Relaxed structures: Sc2SeTe2

In a sheet of Sc2SeTe2, every Sc atom was replaced by Ga or Bi. Each began in the structure of Sc2SeTe2, and the atoms and the in-plane lattice relaxed within its symmetry.

A sheet of Ga2SeTe2, unstable to distortion according to a learned potential, relaxed in PBE (GPAW):
5
Lattice="-1.9425 -3.3646 0 3.8851 0 0 0 0 19.3932" pbc="T T F"
Te 1.943 -1.122 6.429
Ga 0 -2.243 7.99
Se 0 0 9.697
Ga 1.943 -1.122 11.403
Te 0 -2.243 12.965

A sheet of Ga2SeTe2, held on the lattice of Sc2SeTe2, relaxed in PBE (GPAW):
5
Lattice="-2.0066 -3.4755 0 4.0131 0 0 0 0 20.0423" pbc="T T F"
Te 2.007 -1.158 6.843
Ga 0 -2.317 8.294
Se 0 0 10.021
Ga 2.007 -1.158 11.749
Te 0 -2.317 13.199
